Relaxed structures: Y4SiO8

In Y4SiO8, every Y atom was replaced by In or La. Each began in the structure of Y4SiO8, and the atoms and the lattice relaxed within its symmetry.

La4SiO8 (C2/m), unstable to distortion according to a learned potential, relaxed in PBEsol (VASP):
{"group": "C2/m", "cell": {"a": 14.701, "b": 3.531, "c": 10.25, "beta": 128.41}, "sites": [["La", "4i", 0.0363, 0.5, 0.7472], ["La", "4i", 0.2422, 0.5, 0.3244], ["O", "4i", 0.075, 0, 0.2039], ["O", "4i", 0.0922, 0.5, 0.0198], ["O", "4i", 0.1226, 0, 0.7268], ["O", "4i", 0.1613, 0.5, 0.4919], ["Si", "2a", 0, 0, 0]]}

In4SiO8 (C2/m), held on the lattice of Y4SiO8, relaxed in r2SCAN (VASP):
{"group": "C2/m", "cell": {"a": 13.713, "b": 3.328, "c": 9.832, "beta": 127.66}, "sites": [["In", "4i", 0.0415, 0.5, 0.7232], ["In", "4i", 0.2476, 0.5, 0.3459], ["O", "4i", 0.0498, 0.5, 0.9373], ["O", "4i", 0.1196, 0, 0.7038], ["O", "4i", 0.1375, 0, 0.1935], ["O", "4i", 0.1511, 0.5, 0.4696], ["Si", "2a", 0, 0, 0]]}

In4SiO8 (C2/m), held on the lattice of Y4SiO8, relaxed in PBEsol (VASP):
{"group": "C2/m", "cell": {"a": 13.626, "b": 3.311, "c": 9.784, "beta": 127.58}, "sites": [["In", "4i", 0.0418, 0.5, 0.7248], ["In", "4i", 0.2485, 0.5, 0.3471], ["O", "4i", 0.0532, 0.5, 0.9421], ["O", "4i", 0.1206, 0, 0.7058], ["O", "4i", 0.1367, 0, 0.1975], ["O", "4i", 0.1505, 0.5, 0.4695], ["Si", "2a", 0, 0, 0]]}
